Relaxed structures: Ta3VO10

Biaxial strain was applied to Ta3VO10 in the (001) plane. Positive strain is tensile. Indices refer to the conventional cell of the ordered crystal (Amm2). On the tetragonal axes of the simpler crystal in which V and Ta aren't told apart, (001) is of the type {001}. The atoms and the rest of the lattice relaxed, so that the only stress is the imposed one.

Ta3VO10 (Amm2), relaxed in r2SCAN+rVV10:
{"group": "Amm2", "cell": {"a": 6.973, "b": 7.001, "c": 9.215}, "sites": [["O", "2a", 0, 0, 0.9937], ["O", "2b", 0.5, 0, 0.5143], ["O", "4c", 0.2154, 0, 0.3191], ["O", "4c", 0.2887, 0, 0.7981], ["O", "4d", 0, 0.2204, 0.6807], ["O", "4e", 0.5, 0.2236, 0.1981], ["Ta", "2a", 0, 0, 0.2028], ["Ta", "2a", 0, 0, 0.7906], ["Ta", "2b", 0.5, 0, 0.3043], ["V", "2b", 0.5, 0, 0.7024]]}

Ta3VO10 (Amm2), -1.6% biaxial strain in the (001) plane, relaxed in r2SCAN:
{"group": "Amm2", "cell": {"a": 6.886, "b": 6.914, "c": 9.35}, "sites": [["O", "2a", 0, 0, 0.9938], ["O", "2b", 0.5, 0, 0.5143], ["O", "4c", 0.2133, 0, 0.3198], ["O", "4c", 0.2905, 0, 0.7996], ["O", "4d", 0, 0.2181, 0.6796], ["O", "4e", 0.5, 0.222, 0.1969], ["Ta", "2a", 0, 0, 0.2006], ["Ta", "2a", 0, 0, 0.7929], ["Ta", "2b", 0.5, 0, 0.3063], ["V", "2b", 0.5, 0, 0.7005]]}

Ta3VO10 (Amm2), -1.6% biaxial strain in the (001) plane, relaxed in PBEsol:
{"group": "Amm2", "cell": {"a": 6.89, "b": 6.913, "c": 9.364}, "sites": [["O", "2a", 0, 0, 0.994], ["O", "2b", 0.5, 0, 0.514], ["O", "4c", 0.2138, 0, 0.3193], ["O", "4c", 0.2895, 0, 0.7985], ["O", "4d", 0, 0.2185, 0.6798], ["O", "4e", 0.5, 0.2232, 0.198], ["Ta", "2a", 0, 0, 0.2004], ["Ta", "2a", 0, 0, 0.7932], ["Ta", "2b", 0.5, 0, 0.3067], ["V", "2b", 0.5, 0, 0.7003]]}

Ta3VO10 (Amm2), -0.8% biaxial strain in the (001) plane, relaxed in r2SCAN:
{"group": "Amm2", "cell": {"a": 6.942, "b": 6.97, "c": 9.299}, "sites": [["O", "2a", 0, 0, 0.9937], ["O", "2b", 0.5, 0, 0.5143], ["O", "4c", 0.2146, 0, 0.3185], ["O", "4c", 0.2893, 0, 0.798], ["O", "4d", 0, 0.2194, 0.6811], ["O", "4e", 0.5, 0.2229, 0.1983], ["Ta", "2a", 0, 0, 0.2014], ["Ta", "2a", 0, 0, 0.792], ["Ta", "2b", 0.5, 0, 0.3055], ["V", "2b", 0.5, 0, 0.7013]]}

Ta3VO10 (Amm2), -0.8% biaxial strain in the (001) plane, relaxed in PBEsol:
{"group": "Amm2", "cell": {"a": 6.946, "b": 6.969, "c": 9.315}, "sites": [["O", "2a", 0, 0, 0.9939], ["O", "2b", 0.5, 0, 0.5141], ["O", "4c", 0.2152, 0, 0.3178], ["O", "4c", 0.2882, 0, 0.7968], ["O", "4d", 0, 0.2198, 0.6813], ["O", "4e", 0.5, 0.2243, 0.1998], ["Ta", "2a", 0, 0, 0.2012], ["Ta", "2a", 0, 0, 0.7923], ["Ta", "2b", 0.5, 0, 0.3061], ["V", "2b", 0.5, 0, 0.7011]]}

Ta3VO10 (Amm2), +0.8% biaxial strain in the (001) plane, relaxed in r2SCAN:
{"group": "Amm2", "cell": {"a": 7.054, "b": 7.083, "c": 9.202}, "sites": [["O", "2a", 0, 0, 0.9936], ["O", "2b", 0.5, 0, 0.5144], ["O", "4c", 0.217, 0, 0.3155], ["O", "4c", 0.2871, 0, 0.7944], ["O", "4d", 0, 0.2218, 0.6843], ["O", "4e", 0.5, 0.2248, 0.2016], ["Ta", "2a", 0, 0, 0.2031], ["Ta", "2a", 0, 0, 0.7901], ["Ta", "2b", 0.5, 0, 0.304], ["V", "2b", 0.5, 0, 0.7028]]}

Ta3VO10 (Amm2), +0.8% biaxial strain in the (001) plane, relaxed in PBEsol:
{"group": "Amm2", "cell": {"a": 7.058, "b": 7.082, "c": 9.221}, "sites": [["O", "2a", 0, 0, 0.9937], ["O", "2b", 0.5, 0, 0.5143], ["O", "4c", 0.2177, 0, 0.3145], ["O", "4c", 0.2857, 0, 0.7929], ["O", "4d", 0, 0.2223, 0.6847], ["O", "4e", 0.5, 0.2264, 0.2036], ["Ta", "2a", 0, 0, 0.2026], ["Ta", "2a", 0, 0, 0.7904], ["Ta", "2b", 0.5, 0, 0.3048], ["V", "2b", 0.5, 0, 0.7028]]}

Ta3VO10 (Amm2), +1.6% biaxial strain in the (001) plane, relaxed in r2SCAN:
{"group": "Amm2", "cell": {"a": 7.11, "b": 7.139, "c": 9.156}, "sites": [["O", "2a", 0, 0, 0.9935], ["O", "2b", 0.5, 0, 0.5145], ["O", "4c", 0.2182, 0, 0.3139], ["O", "4c", 0.286, 0, 0.7925], ["O", "4d", 0, 0.223, 0.6861], ["O", "4e", 0.5, 0.2257, 0.2036], ["Ta", "2a", 0, 0, 0.2038], ["Ta", "2a", 0, 0, 0.7892], ["Ta", "2b", 0.5, 0, 0.3034], ["V", "2b", 0.5, 0, 0.7036]]}

Ta3VO10 (Amm2), +1.6% biaxial strain in the (001) plane, relaxed in PBEsol:
{"group": "Amm2", "cell": {"a": 7.114, "b": 7.138, "c": 9.175}, "sites": [["O", "2a", 0, 0, 0.9936], ["O", "2b", 0.5, 0, 0.5144], ["O", "4c", 0.219, 0, 0.3126], ["O", "4c", 0.2845, 0, 0.7908], ["O", "4d", 0, 0.2236, 0.6864], ["O", "4e", 0.5, 0.2275, 0.2059], ["Ta", "2a", 0, 0, 0.2032], ["Ta", "2a", 0, 0, 0.7894], ["Ta", "2b", 0.5, 0, 0.3043], ["V", "2b", 0.5, 0, 0.7036]]}

Ta3VO10 (Amm2), +1.6% biaxial strain in the (001) plane, relaxed in r2SCAN+rVV10:
{"group": "Amm2", "cell": {"a": 7.084, "b": 7.113, "c": 9.119}, "sites": [["O", "2a", 0, 0, 0.9936], ["O", "2b", 0.5, 0, 0.5143], ["O", "4c", 0.2179, 0, 0.3161], ["O", "4c", 0.2864, 0, 0.7944], ["O", "4d", 0, 0.2228, 0.6841], ["O", "4e", 0.5, 0.2254, 0.2015], ["Ta", "2a", 0, 0, 0.2045], ["Ta", "2a", 0, 0, 0.7888], ["Ta", "2b", 0.5, 0, 0.3027], ["V", "2b", 0.5, 0, 0.7039]]}

Ta3VO10 (Amm2), +1.6% biaxial strain in the (001) plane, other dimensions held, relaxed in r2SCAN:
{"group": "Amm2", "cell": {"a": 7.11, "b": 7.139, "c": 9.25}, "sites": [["O", "2a", 0, 0, 0.9936], ["O", "2b", 0.5, 0, 0.5146], ["O", "4c", 0.2179, 0, 0.312], ["O", "4c", 0.2861, 0, 0.791], ["O", "4d", 0, 0.2226, 0.6877], ["O", "4e", 0.5, 0.2255, 0.2051], ["Ta", "2a", 0, 0, 0.2025], ["Ta", "2a", 0, 0, 0.7905], ["Ta", "2b", 0.5, 0, 0.3046], ["V", "2b", 0.5, 0, 0.7026]]}

Ta3VO10 (Amm2), +1.6% biaxial strain in the (001) plane, other dimensions held, relaxed in PBEsol:
{"group": "Amm2", "cell": {"a": 7.114, "b": 7.138, "c": 9.268}, "sites": [["O", "2a", 0, 0, 0.9936], ["O", "2b", 0.5, 0, 0.5145], ["O", "4c", 0.2188, 0, 0.3106], ["O", "4c", 0.2845, 0, 0.7894], ["O", "4d", 0, 0.2232, 0.688], ["O", "4e", 0.5, 0.2274, 0.2075], ["Ta", "2a", 0, 0, 0.2018], ["Ta", "2a", 0, 0, 0.7906], ["Ta", "2b", 0.5, 0, 0.3056], ["V", "2b", 0.5, 0, 0.7026]]}
